ZrSn2Si3O12 (P1)

This crystal was modelled from TiSiO4 (P2; itself made from SiO2 by substitution) by replacing 33.3% of the Ti by Zr in an ordered pattern, then replacing Ti by Sn.

Structure relaxed by PBEsol in the program VASP. Also run on that structure: the hybrid HSE03 (VASP).

Computing times, on virtual CPUs of a shared server
Method | k-points | One run
PBEsol (VASP) | 4×4×2 | 4.2 min on 2 CPUs
mBJ (VASP) | 4×4×2 | 4.9 min on 4 CPUs
HSE03 (VASP) | 2×2×1 | 3.4 min on 4 CPUs
One run is the wall time to compute the 18-atom cell from scratch, at fixed geometry with those k-points, plus any analysis of its bands, orbitals and charges, which differs between methods.

An atom moved by 1.0 Å as the cell relaxed, so its bonds may not be those that it was built with.

Property | Method and value
Band gap (eV) | PBEsol gives 2.37, HSE03 gives 3.87
Formation energy (eV/atom) | PBEsol gives −2.427
Volume per atom (Å³) | PBEsol gives 14.81

In PBEsol the gap is nearly direct; the valence edge is mainly O p; the conduction edge is mainly Sn s, O p and O s. Local-orbital PBEsol+U in the program SIESTA has no result, as its relaxation didn't settle in 14 steps. The force field rigid-ion Morse has no result, as it relaxes the crystal to another structure.

At 0 K, the machine-learned potential SevenNet-l3i5+D3(BJ) finds no imaginary vibration in a supercell of 72 atoms.

The crystal is triclinic (P1). Its primitive cell in extended XYZ format, in Å:
18
Lattice="-0.2197 -0.4598 5.6481 5.1415 -0.1768 -0.1928 -0.3143 9.2637 -0.7435" pbc="T T T"
O 0.383 8.102 -0.665
O -0.301 5.583 3.716
O 3.908 5.227 0.728
O 0.796 7.661 2.315
O 2.989 8.231 0.833
O 2.274 6.229 3.987
O 3.141 2.473 0.8
O 3.036 -0.12 4.052
O 1.448 0.853 2.117
O 3.347 2.943 3.49
O 0.931 3.454 1.956
O 0.542 1.503 5.389
Si 0.798 6.817 3.731
Si 1.923 8.79 1.902
Si 1.528 2.172 1.179
Zr 3.893 6.889 -0.293
Sn 3.804 1.527 4.711
Sn 4.301 4.03 2.181